Sc4TaPN4 (Immm)

This crystal was modelled from Sc4TaN5 (Immm) by replacing 20% of the N by P in an ordered pattern.

How was it computed?
r2SCAN: meta-GGA DFT (VASP), gave the structure
PBEsol: plane-wave DFT (VASP), relaxed for itself
MACE-MPA-0: machine-learned potential, relaxed for itself

Computing times, on virtual CPUs of a shared Intel Xeon server
Method | k-points | One run
r2SCAN (VASP) | 10×10×10 | 4 min on 6 CPUs
PBEsol (VASP) | 10×10×10 | 5.2 min on 2 CPUs
MACE-MPA-0 | n/a | under 1 s on 1 CPU
One run is the wall time to compute the 10-atom cell from scratch, at fixed geometry with those k-points, plus any analysis of its bands, orbitals and charges, which differs between methods.

The formation energy's elemental references include orthorhombic P. The density of states is a broadened average over interpolated bands, and can be 20% or more from the value at the Fermi level itself.

Where are the atoms?
The crystal is orthorhombic (Immm). Its primitive cell in JSON:
{"lattice_angstrom": [[-3.2242, 0.0, 0.0], [0.0, 4.7238, 0.0], [1.6121, -2.3619, -8.1726]], "species": ["P", "N", "N", "N", "N", "Sc", "Sc", "Sc", "Sc", "Ta"], "fractional": [[0.0, 0.5, 0.0], [0.4004, 0.9004, 0.8008], [0.5996, 0.0996, 0.1992], [0.2049, 0.7049, 0.4097], [0.7951, 0.2951, 0.5903], [0.8033, 0.8033, 0.6066], [0.1967, 0.1967, 0.3934], [0.6155, 0.6155, 0.2311], [0.3845, 0.3845, 0.7689], [0.0, 0.0, 0.0]]}

What does the calculation predict?
Property | r2SCAN | PBEsol | MACE-MPA-0
Formation energy (eV/atom) | −1.759 | −1.687 | −1.605
Volume per atom (Å³) | 12.45 | 12.15 | 12.41
Bulk modulus (GPa) | n/a | n/a | 185
Density of states within 0.4 eV of E_F (states/eV per atom) | 0.20 | 0.21 | n/a

It has no band gap in r2SCAN, and the states at the Fermi level are mainly Sc d and Ta d.

What is known of its stability?
At 0 K, MACE-MPA-0 finds it unstable, with imaginary vibration at the zone centre (down to 62i cm⁻¹). Its r2SCAN energy of mixing from Sc4TaN5 and Sc4TaP5 in the Immm structure is +182 meV/atom.